Relaxed structures: Au5Ag

One point defect at a time was put into Au5Ag: Au vacancy (site 2 of 3); Au vacancy (site 3 of 3). The perfect cell has 24 atoms. Its lattice was held, and the atoms relaxed.

Au5Ag (P4/mmm), relaxed in r2SCAN:
{"group": "P4/mmm", "cell": {"a": 2.924, "c": 12.265}, "sites": [["Ag", "1a", 0, 0, 0], ["Au", "1d", 0.5, 0.5, 0.5], ["Au", "2g", 0, 0, 0.3332], ["Au", "2h", 0.5, 0.5, 0.1655]]}

Au5Ag (P4/mmm), relaxed in PBEsol:
{"group": "P4/mmm", "cell": {"a": 2.888, "c": 12.177}, "sites": [["Ag", "1a", 0, 0, 0], ["Au", "1d", 0.5, 0.5, 0.5], ["Au", "2g", 0, 0, 0.3329], ["Au", "2h", 0.5, 0.5, 0.1654]]}

A neutral Au vacancy (site 2 of 3) in Au5Ag (P4/mmm), 24-atom cell, relaxed in r2SCAN:
{"group": "I4mm", "cell": {"a": 5.848, "c": 24.529}, "sites": [["Ag", "2a", 0, 0, 0.0009], ["Ag", "2a", 0, 0, 0.501], ["Ag", "4b", 0, 0.5, 0.0014], ["Au", "2a", 0, 0, 0.3317], ["Au", "2a", 0, 0, 0.6664], ["Au", "2a", 0, 0, 0.8337], ["Au", "4b", 0, 0.5, 0.1666], ["Au", "4b", 0, 0.5, 0.3318], ["Au", "8c", 0.2453, 0.2453, 0.0852], ["Au", "8c", 0.2464, 0.2464, 0.2476], ["Au", "8c", 0.2493, 0.2493, 0.4173]]}

A neutral Au vacancy (site 2 of 3) in Au5Ag (P4/mmm), 24-atom cell, relaxed in PBEsol:
{"group": "I4mm", "cell": {"a": 5.777, "c": 24.354}, "sites": [["Ag", "2a", 0, 0, 0.001], ["Ag", "2a", 0, 0, 0.5009], ["Ag", "4b", 0, 0.5, 0.0014], ["Au", "2a", 0, 0, 0.332], ["Au", "2a", 0, 0, 0.6663], ["Au", "2a", 0, 0, 0.8336], ["Au", "4b", 0, 0.5, 0.1665], ["Au", "4b", 0, 0.5, 0.332], ["Au", "8c", 0.2459, 0.2459, 0.085], ["Au", "8c", 0.2468, 0.2468, 0.2477], ["Au", "8c", 0.2495, 0.2495, 0.4173]]}

A neutral Au vacancy (site 3 of 3) in Au5Ag (P4/mmm), 24-atom cell, relaxed in r2SCAN:
{"group": "I4mm", "cell": {"a": 5.848, "c": 24.529}, "sites": [["Ag", "8c", 0.2482, 0.2482, 0.2521], ["Au", "2a", 0, 0, 0.1691], ["Au", "2a", 0, 0, 0.4984], ["Au", "2a", 0, 0, 0.6666], ["Au", "2a", 0, 0, 0.8334], ["Au", "2a", 0, 0, 0.9998], ["Au", "4b", 0, 0.5, 0.1689], ["Au", "4b", 0, 0.5, 0.3328], ["Au", "4b", 0, 0.5, 0.4988], ["Au", "8c", 0.2458, 0.2458, 0.4144], ["Au", "8c", 0.2497, 0.2497, 0.0833]]}

A neutral Au vacancy (site 3 of 3) in Au5Ag (P4/mmm), 24-atom cell, relaxed in PBEsol:
{"group": "I4mm", "cell": {"a": 5.777, "c": 24.354}, "sites": [["Ag", "8c", 0.2481, 0.2481, 0.252], ["Au", "2a", 0, 0, 0.1688], ["Au", "2a", 0, 0, 0.4985], ["Au", "2a", 0, 0, 0.6669], ["Au", "2a", 0, 0, 0.833], ["Au", "2a", 0, 0, 0.9997], ["Au", "4b", 0, 0.5, 0.1689], ["Au", "4b", 0, 0.5, 0.3328], ["Au", "4b", 0, 0.5, 0.4988], ["Au", "8c", 0.2464, 0.2464, 0.4144], ["Au", "8c", 0.2498, 0.2498, 0.0835]]}
